Relaxed structures: CsI3

Films of CsI3 with (001) faces were cut to different thicknesses. Each has the bulk's composition, and bare surfaces. The in-plane lattice was held at the bulk's, and all atoms relaxed.

The (001) surface of CsI3 (Pnma), 5.2 Å film, relaxed in r2SCAN (VASP):
8
Lattice="11.1359 0 0 0 6.971 0 0 0 17.9887" pbc="T T F"
I 5.136 1.743 6.406
I 10.366 5.228 7.603
Cs 8.741 1.743 8.004
I 2.993 1.743 8.322
I 8.142 5.228 9.667
Cs 2.395 5.228 9.984
I 0.769 1.743 10.386
I 6 5.228 11.583

The (001) surface of CsI3 (Pnma), 10.5 Å film, relaxed in r2SCAN (VASP):
16
Lattice="11.1359 0 0 0 6.971 0 0 0 23.2358" pbc="T T F"
I 6.341 1.743 6.605
I 9.367 5.228 7.635
I 4.14 1.743 8.377
Cs 2.083 5.228 8.791
Cs 8.979 1.743 9.554
I 7.07 5.228 9.555
I 1.676 1.743 10.251
I 4.886 5.228 11.483
I 10.454 5.228 11.753
I 7.244 1.743 12.985
Cs 3.412 1.743 13.682
I 1.502 5.228 13.681
Cs 7.651 5.228 14.445
I 9.708 1.743 14.858
I 3.799 5.228 15.601
I 0.773 1.743 16.631

The (001) surface of CsI3 (Pnma), 15.7 Å film, relaxed in r2SCAN (VASP):
24
Lattice="11.1359 0 0 0 6.971 0 0 0 28.4829" pbc="T T F"
I 6.204 1.743 6.635
I 9.334 5.228 7.579
I 4.044 1.743 8.459
Cs 2.02 5.228 8.952
Cs 8.964 1.743 9.465
I 7.075 5.228 9.538
I 1.621 1.743 10.389
I 4.95 5.228 11.532
I 10.263 5.228 11.792
I 7.422 1.743 12.964
I 1.352 5.228 13.619
Cs 3.565 1.743 13.74
Cs 7.571 5.228 14.743
I 9.784 1.743 14.864
I 3.714 5.228 15.519
I 0.873 1.743 16.691
I 6.186 1.743 16.95
I 9.515 5.228 18.094
I 4.061 1.743 18.945
Cs 2.172 5.228 19.018
Cs 9.116 1.743 19.53
I 7.092 5.228 20.024
I 1.802 1.743 20.904
I 4.932 5.228 21.848
